Relaxed structures: Hf3Nb4C2N5

One point defect at a time was put into Hf3Nb4C2N5: N vacancy (site 3 of 5); Hf vacancy (site 2 of 3). The perfect cell has 42 atoms. Its lattice was held, and the atoms relaxed.

Hf3Nb4C2N5 (Cm), relaxed in r2SCAN:
{"group": "Cm", "cell": {"a": 13.944, "b": 3.158, "c": 7.851, "beta": 113.01}, "sites": [["C", "2a", 0.0686, 0.5, 0.7184], ["C", "2a", 0.427, 0, 0.2907], ["Hf", "2a", 0.147, 0, 0.9254], ["Hf", "2a", 0.2882, 0, 0.3565], ["Hf", "2a", 0.428, 0, 0.786], ["N", "2a", 0.0033, 0, 0.9971], ["N", "2a", 0.1443, 0, 0.4196], ["N", "2a", 0.2155, 0.5, 0.1473], ["N", "2a", 0.2852, 0, 0.8535], ["N", "2a", 0.3544, 0.5, 0.5724], ["Nb", "2a", 0.0097, 0, 0.5031], ["Nb", "2a", 0.058, 0.5, 0.2097], ["Nb", "2a", 0.2035, 0.5, 0.6387], ["Nb", "2a", 0.3673, 0.5, 0.0815]]}

Hf3Nb4C2N5 (Cm), relaxed in PBEsol:
{"group": "Cm", "cell": {"a": 13.821, "b": 3.145, "c": 7.75, "beta": 112.56}, "sites": [["C", "2a", 0.0694, 0.5, 0.7141], ["C", "2a", 0.4268, 0, 0.2871], ["Hf", "2a", 0.146, 0, 0.9262], ["Hf", "2a", 0.288, 0, 0.3574], ["Hf", "2a", 0.4284, 0, 0.7865], ["N", "2a", 0.003, 0, 0.0015], ["N", "2a", 0.144, 0, 0.423], ["N", "2a", 0.2144, 0.5, 0.1465], ["N", "2a", 0.285, 0, 0.8539], ["N", "2a", 0.3561, 0.5, 0.5727], ["Nb", "2a", 0.0066, 0, 0.4983], ["Nb", "2a", 0.0617, 0.5, 0.2139], ["Nb", "2a", 0.2068, 0.5, 0.6411], ["Nb", "2a", 0.3638, 0.5, 0.0776]]}

A neutral N vacancy (site 3 of 5) in Hf3Nb4C2N5 (Cm), 42-atom cell, relaxed in r2SCAN:
41
Lattice="3.0025 0 -7.2537 -6.9719 4.7365 0.0641 6.9719 4.7365 -0.0641" pbc="T T T"
N 9.924 4.745 -7.304
N 2.968 3.158 -7.249
N 2.952 6.307 -7.24
Hf 7.727 4.765 -6.753
Hf 0.691 3.158 -6.694
Hf 0.755 6.287 -6.689
N 5.553 4.75 -6.229
N -1.419 6.302 -6.165
N -1.411 3.158 -6.135
Hf 3.365 1.579 -5.727
Hf 3.365 4.736 -5.727
Hf 3.358 7.894 -5.697
C 1.176 1.579 -5.194
C 1.176 4.737 -5.194
C 1.189 7.894 -5.209
Nb 6.04 3.158 -4.691
Nb 6.026 6.22 -4.671
Nb -0.946 4.832 -4.606
N 3.749 3.158 -4.172
N 3.731 6.31 -4.165
N -3.241 4.742 -4.101
Nb 8.342 4.741 -3.692
Nb 1.392 3.158 -3.6
Nb 1.37 6.311 -3.628
N -0.756 3.158 -3.093
N 6.225 4.709 -3.059
N -0.747 6.343 -2.994
Hf 4.04 4.776 -2.657
Hf -2.932 6.276 -2.593
Hf -2.933 3.158 -2.537
C 1.905 1.593 -2.103
C 1.905 4.722 -2.103
C 1.871 7.894 -2.104
Nb -0.188 1.598 -1.543
Nb -0.188 4.717 -1.543
Nb -0.196 7.894 -1.522
N 4.425 6.312 -1.101
N -2.547 4.74 -1.036
Nb -4.883 4.751 -0.551
Nb 2.089 6.301 -0.615
Nb 2.155 3.158 -0.547

A neutral N vacancy (site 3 of 5) in Hf3Nb4C2N5 (Cm), 42-atom cell, relaxed in PBEsol:
41
Lattice="2.9419 0 -7.17 -6.9106 4.7181 0.0305 6.9106 4.7181 -0.0305" pbc="T T T"
Hf 0.679 3.145 -6.637
Hf 7.637 4.746 -6.65
Hf 0.726 6.263 -6.619
N -1.426 3.145 -6.078
N 5.482 4.726 -6.147
N -1.428 6.282 -6.116
Hf 3.311 1.57 -5.653
Hf 3.311 4.721 -5.653
Hf 3.296 7.863 -5.639
C 1.129 1.569 -5.117
C 1.129 4.722 -5.117
C 1.136 7.863 -5.124
Nb 5.932 3.145 -4.647
Nb -0.988 4.782 -4.568
Nb 5.922 6.227 -4.598
N 3.674 3.145 -4.112
N -3.249 4.723 -4.074
N 3.661 6.286 -4.105
Nb 1.381 3.145 -3.555
Nb 8.285 4.72 -3.596
Nb 1.375 6.289 -3.565
N -0.752 3.145 -3.062
N 6.175 4.68 -3.041
N -0.735 6.329 -3.01
Hf 3.998 4.753 -2.612
Hf -2.913 6.256 -2.582
Hf -2.913 3.145 -2.53
C 1.867 1.587 -2.061
C 1.867 4.703 -2.061
C 1.844 7.863 -2.046
Nb -0.231 1.573 -1.548
Nb -0.231 4.718 -1.548
Nb -0.224 7.863 -1.525
N 4.388 6.282 -1.066
N -2.523 4.727 -1.035
Nb 2.103 6.268 -0.572
Nb 2.116 3.145 -0.525
Nb -4.807 4.74 -0.542
N -0.031 3.145 -0.024
N 6.873 4.725 -0.038
N -0.037 6.284 -0.008

A neutral Hf vacancy (site 2 of 3) in Hf3Nb4C2N5 (Cm), 42-atom cell, relaxed in r2SCAN:
41
Lattice="3.0025 0 -7.2537 -6.9719 4.7365 0.0641 6.9719 4.7365 -0.0641" pbc="T T T"
N 9.898 4.737 -7.288
Hf 7.677 4.737 -6.877
Hf 0.768 3.176 -6.666
Hf 0.768 6.297 -6.666
N -1.404 3.142 -6.154
N 5.561 4.737 -6.204
N -1.404 6.331 -6.154
Hf 3.355 1.556 -5.739
Hf 3.355 7.917 -5.739
Hf 3.399 4.737 -5.534
C 1.157 1.569 -5.188
C 1.209 4.737 -5.164
C 1.157 7.904 -5.188
Nb 6.025 3.136 -4.631
Nb -0.93 4.737 -4.577
Nb 6.025 6.337 -4.631
N 3.741 3.063 -4.249
N 3.741 6.41 -4.249
N -3.201 4.737 -4.117
Nb 8.436 4.737 -3.692
Nb 1.407 3.2 -3.575
Nb 1.407 6.273 -3.575
N 6.258 4.737 -3.203
N -0.753 3.097 -3.017
N -0.753 6.376 -3.017
Hf -2.948 3.047 -2.537
Hf -2.948 6.426 -2.537
C 1.874 1.595 -2.086
C 1.917 4.737 -2.085
C 1.874 7.878 -2.086
Nb -0.314 4.737 -1.658
Nb -0.248 1.444 -1.586
Nb -0.248 8.029 -1.586
N 4.412 3.072 -1.022
N -2.572 4.737 -1.042
N 4.412 6.401 -1.022
Nb 2.124 3.218 -0.655
Nb 2.124 6.255 -0.655
Nb -4.886 4.737 -0.532
N -0.005 3.182 -0.013
N -0.005 6.291 -0.013

A neutral Hf vacancy (site 2 of 3) in Hf3Nb4C2N5 (Cm), 42-atom cell, relaxed in PBEsol:
41
Lattice="2.9419 0 -7.17 -6.9106 4.7181 0.0305 6.9106 4.7181 -0.0305" pbc="T T T"
Hf 7.595 4.718 -6.76
Hf 0.723 3.161 -6.597
Hf 0.723 6.275 -6.597
N -1.421 3.139 -6.091
N 5.475 4.718 -6.135
N -1.421 6.297 -6.091
Hf 3.3 1.554 -5.679
Hf 3.3 7.882 -5.679
Hf 3.332 4.718 -5.506
C 1.118 1.565 -5.117
C 1.144 4.718 -5.083
C 1.118 7.871 -5.117
Nb 5.914 3.186 -4.572
Nb 5.914 6.25 -4.572
Nb -0.987 4.718 -4.542
N 3.671 3.069 -4.173
N 3.671 6.367 -4.173
N -3.213 4.718 -4.086
Nb 8.35 4.718 -3.61
Nb 1.406 3.173 -3.527
Nb 1.406 6.263 -3.527
N 6.18 4.718 -3.096
N -0.741 3.111 -3.032
N -0.741 6.325 -3.032
Hf -2.921 3.053 -2.541
Hf -2.921 6.383 -2.541
C 1.901 4.718 -2.061
C 1.839 1.584 -2.043
C 1.839 7.853 -2.043
Nb -0.295 1.503 -1.585
Nb -0.307 4.718 -1.571
Nb -0.295 7.933 -1.585
N 4.388 3.073 -1.012
N -2.555 4.718 -1.038
N 4.388 6.363 -1.012
Nb 2.136 3.204 -0.612
Nb 2.136 6.232 -0.612
Nb -4.785 4.718 -0.549
N 6.866 4.718 -0.066
N -0.008 3.16 -0.017
N -0.008 6.276 -0.017
